BaSrHfPbO6 (Pmm2)

This crystal was derived from BaSrTi2O6 (P4mm; itself made from BaTiO3 by substitution) by replacing 50% of the Ti by Hf in an ordered pattern, then replacing Ti by Pb.

VASP relaxed the cell in PBE, with PBE PAW potentials (O, Sr_sv, Ba_sv_GW, Hf_pv, Pb_d), a 520 eV cutoff, Gaussian smearing of 0.02 eV. That geometry also served for the hybrid HSE06 (our DFT code).

Computing times, on virtual CPUs of a shared Intel Xeon (Granite Rapids) server
Method | k-points | One run
PBE (VASP) | 4×4×6 | not given
r2SCAN (our DFT code) | 4×4×6 | 72 s on 1 CPU
HSE06 (our DFT code) | 2×2×3 | 94 s on 1 CPU
One run is the wall time to compute the 10-atom cell from scratch, at fixed geometry with those k-points, plus any analysis of its bands, orbitals and charges, which differs between methods.

A machine-learned potential finds that this structure, once disturbed, distorts and gains at least 29 meV per atom. The HSE06 k-mesh misses a band edge, which was reached by a step of 0.11 eV along the PBE bands. Spin-orbit coupling is left out of the properties listed below, though the crystal holds Pb.

Method | Band gap (eV) | Formation energy (eV/atom) | Volume per atom (Å³) | Harmonic-mean electron mass (m_e)
PBE | 1.39 | −2.518 | 15.20 | 0.278
HSE06 | 2.82 | n/a | n/a | n/a

In PBE the gap is indirect; the valence edge is mainly O p; the conduction edge is mainly Pb s and O p.

At 0 K, PBE finds it unstable, with imaginary vibration at the zone centre (down to 116i cm⁻¹). r2SCAN in our DFT code relaxes the crystal into a higher symmetry, or very nearly so.

The crystal is orthorhombic (Pmm2). Its primitive cell in JSON:
{"lattice_angstrom": [[5.996, 0.0, 0.0], [0.0, 5.965, 0.0], [0.0, 0.0, 4.2488]], "species": ["O", "O", "O", "O", "O", "O", "Hf", "Pb", "Sr", "Ba"], "fractional": [[0.7594, 0.2533, 0.9408], [0.2406, 0.2533, 0.9408], [0.0, 0.5, 0.4321], [0.2406, 0.7467, 0.9408], [0.7594, 0.7467, 0.9408], [0.5, 0.0, 0.4287], [0.0, 0.5, 0.9223], [0.5, 0.0, 0.9258], [0.0, 0.0, 0.3868], [0.5, 0.5, 0.4212]]}